Relaxed structures: Ga6As5Sb

In Ga6As5Sb, one Sb atom in 4 was replaced by Ge or Te. All runs used one cell of 48 atoms, in which the atoms and the lattice relaxed.

Ga6As5Sb (P3m1), relaxed in r2SCAN+D3(BJ)-ATM:
{"group": "P3m1", "cell": {"a": 4.034, "c": 19.969}, "sites": [["As", "1b", "1/3", "2/3", 0.2056], ["As", "1b", "1/3", "2/3", 0.8786], ["As", "1c", "2/3", "1/3", 0.0421], ["As", "1c", "2/3", "1/3", 0.3689], ["As", "1c", "2/3", "1/3", 0.715], ["Ga", "1b", "1/3", "2/3", 0.0016], ["Ga", "1b", "1/3", "2/3", 0.3286], ["Ga", "1b", "1/3", "2/3", 0.6747], ["Ga", "1c", "2/3", "1/3", 0.1651], ["Ga", "1c", "2/3", "1/3", 0.4912], ["Ga", "1c", "2/3", "1/3", 0.8381], ["Sb", "1b", "1/3", "2/3", 0.5427]]}

Ga6As5Sb (P3m1), relaxed in HISS:
{"group": "P3m1", "cell": {"a": 4.029, "c": 19.949}, "sites": [["As", "1b", "1/3", "2/3", 0.042], ["As", "1b", "1/3", "2/3", 0.369], ["As", "1b", "1/3", "2/3", 0.7149], ["As", "1c", "2/3", "1/3", 0.2055], ["As", "1c", "2/3", "1/3", 0.8785], ["Ga", "1b", "1/3", "2/3", 0.1651], ["Ga", "1b", "1/3", "2/3", 0.4913], ["Ga", "1b", "1/3", "2/3", 0.8381], ["Ga", "1c", "2/3", "1/3", 0.0016], ["Ga", "1c", "2/3", "1/3", 0.3287], ["Ga", "1c", "2/3", "1/3", 0.6747], ["Sb", "1c", "2/3", "1/3", 0.5426]]}

Ga6As5Sb (P3m1), relaxed in HSE06:
{"group": "P3m1", "cell": {"a": 4.061, "c": 20.088}, "sites": [["As", "1b", "1/3", "2/3", 0.042], ["As", "1b", "1/3", "2/3", 0.369], ["As", "1b", "1/3", "2/3", 0.7149], ["As", "1c", "2/3", "1/3", 0.2055], ["As", "1c", "2/3", "1/3", 0.8784], ["Ga", "1b", "1/3", "2/3", 0.1652], ["Ga", "1b", "1/3", "2/3", 0.4915], ["Ga", "1b", "1/3", "2/3", 0.8381], ["Ga", "1c", "2/3", "1/3", 0.0016], ["Ga", "1c", "2/3", "1/3", 0.3287], ["Ga", "1c", "2/3", "1/3", 0.6745], ["Sb", "1c", "2/3", "1/3", 0.5426]]}

Ge substituting for Sb in Ga6As5Sb (P3m1), 1 in 4, spin-polarized, relaxed in r2SCAN:
{"group": "P3m1", "cell": {"a": 8.052, "c": 20.045}, "sites": [["As", "1a", 0, 0, 0.1212], ["As", "1a", 0, 0, 0.7948], ["As", "1c", "2/3", "1/3", 0.285], ["As", "1c", "2/3", "1/3", 0.6303], ["As", "1c", "2/3", "1/3", 0.9578], ["As", "3d", 0.0001, 0.5, 0.7937], ["As", "3d", 0.0004, 0.5002, 0.1218], ["As", "3d", 0.1647, 0.3293, 0.2858], ["As", "3d", 0.166, 0.332, 0.6298], ["As", "3d", 0.1668, 0.3337, 0.9578], ["Ga", "1a", 0, 0, 0.3335], ["Ga", "1a", 0, 0, 0.6723], ["Ga", "1a", 0, 0, 0.9985], ["Ga", "1c", "2/3", "1/3", 0.1621], ["Ga", "1c", "2/3", "1/3", 0.5085], ["Ga", "1c", "2/3", "1/3", 0.8348], ["Ga", "3d", 0.0001, 0.5, 0.9989], ["Ga", "3d", 0.0008, 0.5004, 0.6707], ["Ga", "3d", 0.0013, 0.5007, 0.3247], ["Ga", "3d", 0.1561, 0.3123, 0.5077], ["Ga", "3d", 0.1662, 0.3323, 0.1628], ["Ga", "3d", 0.1669, 0.3338, 0.8351], ["Ge", "1a", 0, 0, 0.4562], ["Sb", "3d", 0.0045, 0.5022, 0.4568]]}

Ge substituting for Sb in Ga6As5Sb (P3m1), 1 in 4, spin-polarized, relaxed in PBEsol:
{"group": "P3m1", "cell": {"a": 8.036, "c": 20.006}, "sites": [["As", "1a", 0, 0, 0.1212], ["As", "1a", 0, 0, 0.795], ["As", "1c", "2/3", "1/3", 0.2853], ["As", "1c", "2/3", "1/3", 0.63], ["As", "1c", "2/3", "1/3", 0.9579], ["As", "3d", 0.0003, 0.5002, 0.1219], ["As", "3d", 0.1646, 0.3291, 0.2857], ["As", "3d", 0.166, 0.3319, 0.6299], ["As", "3d", 0.1669, 0.3338, 0.9579], ["As", "3d", 0.5, 0, 0.7937], ["Ga", "1a", 0, 0, 0.3331], ["Ga", "1a", 0, 0, 0.6725], ["Ga", "1a", 0, 0, 0.9983], ["Ga", "1c", "2/3", "1/3", 0.1623], ["Ga", "1c", "2/3", "1/3", 0.508], ["Ga", "1c", "2/3", "1/3", 0.8349], ["Ga", "3d", 0.0005, 0.5002, 0.6707], ["Ga", "3d", 0.0015, 0.5008, 0.3247], ["Ga", "3d", 0.1557, 0.3115, 0.5079], ["Ga", "3d", 0.1662, 0.3323, 0.1628], ["Ga", "3d", 0.167, 0.334, 0.8351], ["Ga", "3d", 0.5, 0, 0.9989], ["Ge", "1a", 0, 0, 0.4557], ["Sb", "3d", 0.0056, 0.5028, 0.4567]]}

Ge substituting for Sb in Ga6As5Sb (P3m1), 1 in 4, spin-polarized, relaxed in r2SCAN+D3(BJ)-ATM:
{"group": "P3m1", "cell": {"a": 8.019, "c": 19.972}, "sites": [["As", "1a", 0, 0, 0.1212], ["As", "1a", 0, 0, 0.7949], ["As", "1c", "2/3", "1/3", 0.285], ["As", "1c", "2/3", "1/3", 0.6303], ["As", "1c", "2/3", "1/3", 0.9578], ["As", "3d", 0.0001, 0.5, 0.7937], ["As", "3d", 0.0004, 0.5002, 0.1218], ["As", "3d", 0.1646, 0.3293, 0.2857], ["As", "3d", 0.166, 0.3319, 0.6298], ["As", "3d", 0.1668, 0.3337, 0.9578], ["Ga", "1a", 0, 0, 0.3333], ["Ga", "1a", 0, 0, 0.6724], ["Ga", "1a", 0, 0, 0.9984], ["Ga", "1c", "2/3", "1/3", 0.1622], ["Ga", "1c", "2/3", "1/3", 0.5085], ["Ga", "1c", "2/3", "1/3", 0.8349], ["Ga", "3d", 0, 0.5, 0.9989], ["Ga", "3d", 0.0007, 0.5004, 0.6708], ["Ga", "3d", 0.0014, 0.5007, 0.3246], ["Ga", "3d", 0.156, 0.312, 0.5078], ["Ga", "3d", 0.1661, 0.3323, 0.1628], ["Ga", "3d", 0.1669, 0.3339, 0.8351], ["Ge", "1a", 0, 0, 0.456], ["Sb", "3d", 0.0047, 0.5023, 0.4567]]}

Te substituting for Sb in Ga6As5Sb (P3m1), 1 in 4, relaxed in r2SCAN:
{"group": "P3m1", "cell": {"a": 8.135, "c": 20.052}, "sites": [["As", "1a", 0, 0, 0.1217], ["As", "1a", 0, 0, 0.7953], ["As", "1c", "2/3", "1/3", 0.2839], ["As", "1c", "2/3", "1/3", 0.6334], ["As", "1c", "2/3", "1/3", 0.9581], ["As", "3d", 0.0002, 0.5001, 0.7955], ["As", "3d", 0.1666, 0.3332, 0.9582], ["As", "3d", 0.1666, 0.3332, 0.6326], ["As", "3d", 0.1684, 0.3368, 0.2845], ["As", "3d", 0.5, 0.0001, 0.1211], ["Ga", "1a", 0, 0, 0.3175], ["Ga", "1a", 0, 0, 0.6725], ["Ga", "1a", 0, 0, 0.9981], ["Ga", "1c", "2/3", "1/3", 0.1599], ["Ga", "1c", "2/3", "1/3", 0.5121], ["Ga", "1c", "2/3", "1/3", 0.835], ["Ga", "3d", 0, 0.5, 0.9978], ["Ga", "3d", 0.1666, 0.3332, 0.8351], ["Ga", "3d", 0.1671, 0.3342, 0.1602], ["Ga", "3d", 0.1726, 0.3453, 0.5112], ["Ga", "3d", 0.5, 0.0001, 0.6728], ["Ga", "3d", 0.5008, 0.0017, 0.3234], ["Sb", "3d", 0.5024, 0.0047, 0.4566], ["Te", "1a", 0, 0, 0.4573]]}

Te substituting for Sb in Ga6As5Sb (P3m1), 1 in 4, relaxed in PBEsol:
{"group": "P3m1", "cell": {"a": 8.12, "c": 19.995}, "sites": [["As", "1a", 0, 0, 0.1218], ["As", "1a", 0, 0, 0.7954], ["As", "1c", "2/3", "1/3", 0.2838], ["As", "1c", "2/3", "1/3", 0.6338], ["As", "1c", "2/3", "1/3", 0.9582], ["As", "3d", 0.0001, 0.5, 0.1212], ["As", "3d", 0.0003, 0.5001, 0.7957], ["As", "3d", 0.1666, 0.3332, "23/24"], ["As", "3d", 0.1666, 0.3332, 0.6327], ["As", "3d", 0.1683, 0.3367, 0.2846], ["Ga", "1a", 0, 0, 0.3179], ["Ga", "1a", 0, 0, 0.6724], ["Ga", "1a", 0, 0, 0.9981], ["Ga", "1c", "2/3", "1/3", 0.1597], ["Ga", "1c", "2/3", "1/3", 0.5123], ["Ga", "1c", "2/3", "1/3", 0.8349], ["Ga", "3d", 0.0001, 0.5, 0.9977], ["Ga", "3d", 0.0002, 0.5001, 0.6727], ["Ga", "3d", 0.1666, 0.3332, 0.835], ["Ga", "3d", 0.167, 0.3341, 0.1603], ["Ga", "3d", 0.1727, 0.3454, 0.5109], ["Ga", "3d", 0.501, 0.0019, 0.3234], ["Sb", "3d", 0.5026, 0.0053, 0.4563], ["Te", "1a", 0, 0, 0.457]]}

Te substituting for Sb in Ga6As5Sb (P3m1), 1 in 4, relaxed in r2SCAN+D3(BJ)-ATM:
{"group": "P3m1", "cell": {"a": 8.102, "c": 19.971}, "sites": [["As", "1a", 0, 0, 0.1218], ["As", "1a", 0, 0, 0.7953], ["As", "1c", "2/3", "1/3", 0.2838], ["As", "1c", "2/3", "1/3", 0.6334], ["As", "1c", "2/3", "1/3", 0.9581], ["As", "3d", 0.0002, 0.5001, 0.7955], ["As", "3d", 0.1666, 0.3332, 0.6326], ["As", "3d", 0.1666, 0.3332, 0.9582], ["As", "3d", 0.1684, 0.3367, 0.2845], ["As", "3d", 0.5, 0, 0.1212], ["Ga", "1a", 0, 0, 0.3176], ["Ga", "1a", 0, 0, 0.6725], ["Ga", "1a", 0, 0, 0.9982], ["Ga", "1c", "2/3", "1/3", 0.1599], ["Ga", "1c", "2/3", "1/3", 0.512], ["Ga", "1c", "2/3", "1/3", 0.835], ["Ga", "3d", 0.0001, 0.5, 0.9978], ["Ga", "3d", 0.1666, 0.3332, 0.8351], ["Ga", "3d", 0.1671, 0.3342, 0.1603], ["Ga", "3d", 0.1726, 0.3452, 0.5112], ["Ga", "3d", 0.5, 0.0001, 0.6728], ["Ga", "3d", 0.5009, 0.0017, 0.3234], ["Sb", "3d", 0.5023, 0.0047, 0.4564], ["Te", "1a", 0, 0, 0.4571]]}

Te substituting for Sb in Ga6As5Sb (P3m1), 1 in 4, relaxed in HSE06:
{"group": "P3m1", "cell": {"a": 8.139, "c": 20.122}, "sites": [["As", "1a", 0, 0, 0.1217], ["As", "1a", 0, 0, 0.7953], ["As", "1c", "2/3", "1/3", 0.2839], ["As", "1c", "2/3", "1/3", 0.6329], ["As", "1c", "2/3", "1/3", 0.9581], ["As", "3d", 0.0003, 0.5001, 0.7954], ["As", "3d", 0.1666, 0.3332, 0.6323], ["As", "3d", 0.1666, 0.3333, 0.9582], ["As", "3d", 0.1684, 0.3368, 0.2847], ["As", "3d", 0.5, 0.0001, 0.1212], ["Ga", "1a", 0, 0, 0.3176], ["Ga", "1a", 0, 0, 0.6725], ["Ga", "1a", 0, 0, 0.9982], ["Ga", "1c", "2/3", "1/3", 0.1603], ["Ga", "1c", "2/3", "1/3", 0.5115], ["Ga", "1c", "2/3", "1/3", 0.8352], ["Ga", "3d", 0.1667, 0.3333, 0.8354], ["Ga", "3d", 0.167, 0.334, 0.1608], ["Ga", "3d", 0.1723, 0.3447, 0.5107], ["Ga", "3d", 0.5, 0, 0.9979], ["Ga", "3d", 0.5001, 0.0002, 0.6727], ["Ga", "3d", 0.5009, 0.0018, 0.3236], ["Sb", "3d", 0.5024, 0.0048, 0.4561], ["Te", "1a", 0, 0, 0.4571]]}
